Monoclinic SbGa2Al3N6 from first principles

SbGa2Al3N6 was modelled from InGa2Al3N6 (Cm; itself made from GaN by substitution) by replacing In by Sb.

ABINIT relaxed the cell in PBEsol, with PseudoDojo v0.4.1 norm-conserving pseudopotentials, a 42 Ha cutoff and 0.02 eV Gaussian smearing. A copy was also relaxed with the machine-learned potential MACE-MPA-0.

Computing times, on virtual CPUs of a shared server
Method | k-points | One run
PBEsol (ABINIT) | 5×5×5 | 4.9 min on 16 CPUs
MACE-MPA-0 | n/a | under 1 s on 1 CPU
One run is the wall time to compute the 12-atom cell from scratch, at fixed geometry with those k-points, plus any analysis of its bands, orbitals and charges, which differs between methods.

The crystal is monoclinic, Cm (No. 8), with a = 5.600 Å, b = 9.672 Å, c = 5.288 Å, β = 90.2°. Its sites are N 4b (0.361, 0.304, 0.865), 4b (0.172, 0.163, 0.356), 2a (0.270, 0, 0.853), 2a (0.661, 0, 0.530); Al 4b (0.166, 0.166, 0.995), 2a (0.317, 0, 0.499); Ga 4b (0.345, 0.324, 0.497); Sb 2a (0.663, 0, 0.942). Al has 4 N at 1.86 to 1.94 Å; Ga has 4 N at 1.96 to 1.99 Å; Sb has 4 N at 2.18 to 2.25 Å.

Method | Formation energy (eV/atom) | Volume per atom (Å³) | Bulk modulus (GPa)
PBEsol | −0.798 | 11.93 | n/a
MACE-MPA-0 | −0.745 | 12.25 | 143

At 0 K, MACE-MPA-0 finds no imaginary vibration in a supercell of 24 atoms.